Relaxed structures: GeSb2S2Te2

In GeSb2S2Te2, every Sb atom was replaced by Sc, As or Bi. Each began in the structure of GeSb2S2Te2, and the atoms and the lattice relaxed within its symmetry.

GeSb2S2Te2 (Pmm2), unstable to distortion according to a learned potential, relaxed in PBEsol:
{"group": "Pmm2", "cell": {"a": 5.699, "b": 5.879, "c": 11.609}, "sites": [["Ge", "1a", 0, 0, 0.9677], ["Ge", "1d", 0.5, 0.5, 0.4568], ["S", "1a", 0, 0, 0.7697], ["S", "1b", 0, 0.5, 0.0134], ["S", "1d", 0.5, 0.5, 0.2582], ["S", "1d", 0.5, 0.5, 0.7718], ["Sb", "1a", 0, 0, 0.4836], ["Sb", "1b", 0, 0.5, 0.2339], ["Sb", "1c", 0.5, 0, 0.7618], ["Sb", "1d", 0.5, 0.5, 0.9798], ["Te", "1a", 0, 0, 0.2429], ["Te", "1b", 0, 0.5, 0.5227], ["Te", "1c", 0.5, 0, 0.0287], ["Te", "1c", 0.5, 0, 0.5088]]}

GeSc2S2Te2 (Pmm2), unstable to distortion according to a learned potential, relaxed in PBEsol:
{"group": "Pmm2", "cell": {"a": 5.527, "b": 5.626, "c": 10.906}, "sites": [["Ge", "1a", 0, 0, 0.981], ["Ge", "1d", 0.5, 0.5, 0.4525], ["S", "1a", 0, 0, 0.7558], ["S", "1b", 0, 0.5, 0.0068], ["S", "1d", 0.5, 0.5, 0.235], ["S", "1d", 0.5, 0.5, 0.769], ["Sc", "1a", 0, 0, 0.528], ["Sc", "1b", 0, 0.5, 0.2363], ["Sc", "1c", 0.5, 0, 0.7592], ["Sc", "1d", 0.5, 0.5, 0.9886], ["Te", "1a", 0, 0, 0.2607], ["Te", "1b", 0, 0.5, 0.5084], ["Te", "1c", 0.5, 0, 0.0209], ["Te", "1c", 0.5, 0, 0.4978]]}

GeAs2S2Te2 (Pmm2), unstable to distortion according to a learned potential, relaxed in PBEsol:
{"group": "Pmm2", "cell": {"a": 5.47, "b": 5.593, "c": 11.144}, "sites": [["As", "1a", 0, 0, 0.4797], ["As", "1b", 0, 0.5, 0.2263], ["As", "1c", 0.5, 0, 0.7653], ["As", "1d", 0.5, 0.5, 0.9757], ["Ge", "1a", 0, 0, 0.9648], ["Ge", "1d", 0.5, 0.5, 0.4527], ["S", "1a", 0, 0, 0.7638], ["S", "1b", 0, 0.5, 0.0195], ["S", "1d", 0.5, 0.5, 0.25], ["S", "1d", 0.5, 0.5, 0.7785], ["Te", "1a", 0, 0, 0.2473], ["Te", "1b", 0, 0.5, 0.5264], ["Te", "1c", 0.5, 0, 0.0281], ["Te", "1c", 0.5, 0, 0.5219]]}

GeBi2S2Te2 (Pmm2), unstable to distortion according to a learned potential, relaxed in PBEsol:
{"group": "Pmm2", "cell": {"a": 5.82, "b": 5.986, "c": 11.748}, "sites": [["Bi", "1a", 0, 0, 0.4876], ["Bi", "1b", 0, 0.5, 0.2388], ["Bi", "1c", 0.5, 0, 0.7574], ["Bi", "1d", 0.5, 0.5, 0.9793], ["Ge", "1a", 0, 0, 0.9697], ["Ge", "1d", 0.5, 0.5, 0.4614], ["S", "1a", 0, 0, 0.7728], ["S", "1b", 0, 0.5, 0.0096], ["S", "1d", 0.5, 0.5, 0.2644], ["S", "1d", 0.5, 0.5, 0.7641], ["Te", "1a", 0, 0, 0.2417], ["Te", "1b", 0, 0.5, 0.5233], ["Te", "1c", 0.5, 0, 0.0289], ["Te", "1c", 0.5, 0, 0.501]]}

GeAs2S2Te2 (Pmm2), held on the lattice of GeSb2S2Te2, relaxed in r2SCAN:
{"group": "Pmm2", "cell": {"a": 5.763, "b": 5.949, "c": 11.89}, "sites": [["As", "1a", 0, 0, 0.4711], ["As", "1b", 0, 0.5, 0.2197], ["As", "1c", 0.5, 0, 0.7578], ["As", "1d", 0.5, 0.5, 0.9698], ["Ge", "1a", 0, 0, 0.9613], ["Ge", "1d", 0.5, 0.5, 0.45], ["S", "1a", 0, 0, 0.7755], ["S", "1b", 0, 0.5, 0.0324], ["S", "1d", 0.5, 0.5, 0.2635], ["S", "1d", 0.5, 0.5, 0.7898], ["Te", "1a", 0, 0, 0.256], ["Te", "1b", 0, 0.5, 0.5115], ["Te", "1c", 0.5, 0, 0.0129], ["Te", "1c", 0.5, 0, 0.5289]]}

GeAs2S2Te2 (Pmm2), held on the lattice of GeSb2S2Te2, relaxed in PBEsol:
{"group": "Pmm2", "cell": {"a": 5.705, "b": 5.869, "c": 11.569}, "sites": [["As", "1a", 0, 0, 0.4713], ["As", "1b", 0, 0.5, 0.2229], ["As", "1c", 0.5, 0, 0.7678], ["As", "1d", 0.5, 0.5, 0.9765], ["Ge", "1a", 0, 0, 0.9666], ["Ge", "1d", 0.5, 0.5, 0.449], ["S", "1a", 0, 0, 0.7735], ["S", "1b", 0, 0.5, 0.0264], ["S", "1d", 0.5, 0.5, 0.2553], ["S", "1d", 0.5, 0.5, 0.7892], ["Te", "1a", 0, 0, 0.2483], ["Te", "1b", 0, 0.5, 0.511], ["Te", "1c", 0.5, 0, 0.0175], ["Te", "1c", 0.5, 0, 0.5248]]}
